Tetragonal Re2WMoO12 from first principles

Re2WMoO12 was modelled from W3MoO12 (P4mm; itself made from WO3 by substitution) by replacing 66.7% of the W by Re in an ordered pattern.

How was it computed?
Structure relaxed by PBEsol in the program GPAW. Relaxed separately: the machine-learned potential MACE-MPA-0 and PBE (VASP).

Computing times, on virtual CPUs of a shared server
Method | k-points | One run
PBEsol (GPAW) | 6×6×4 | 3.4 min on 8 CPUs
PBE (VASP) | 6×6×4 | not given
r2SCAN (VASP) | 6×6×4 | not given
MACE-MPA-0 | n/a | under 1 s on 1 CPU
One run is the wall time to compute the 16-atom cell from scratch, at fixed geometry with those k-points, plus any analysis of its bands, orbitals and charges, which differs between methods.

The density of states is a broadened average over interpolated bands, and can be 20% or more from the value at the Fermi level itself.

Where are the atoms?
Tetragonal, P4mm (No. 99), with a = 5.313 Å, c = 7.596 Å
O 1b (1/2, 1/2, 0.244), 1a (0, 0, 0.256), 4d (0.252, 0.252, 0.000), 1b (1/2, 1/2, 0.750), 1a (0, 0, 0.753), 4d (0.248, 0.248, 0.500)
Mo 1b (1/2, 1/2, 0.482)
W 1a (0, 0, 0.017)
Re 1b (1/2, 1/2, 0.984), 1a (0, 0, 0.515)

What does the calculation predict?
Property | Method and value
Formation energy (eV/atom) | PBEsol gives −1.894, PBE gives −1.811
Volume per atom (Å³) | PBEsol gives 13.40, MACE-MPA-0 gives 14.03, PBE gives 13.83
Bulk modulus (GPa) | MACE-MPA-0 gives 171
Density of states within 0.4 eV of E_F (states/eV per atom) | PBEsol gives 0.16, PBE gives 0.16

It has no band gap in PBEsol, and the states at the Fermi level are mainly Re d and O p.

What is known of its stability?
At 0 K, MACE-MPA-0 finds it unstable, with imaginary vibration in a supercell of 64 atoms (down to 38i cm⁻¹).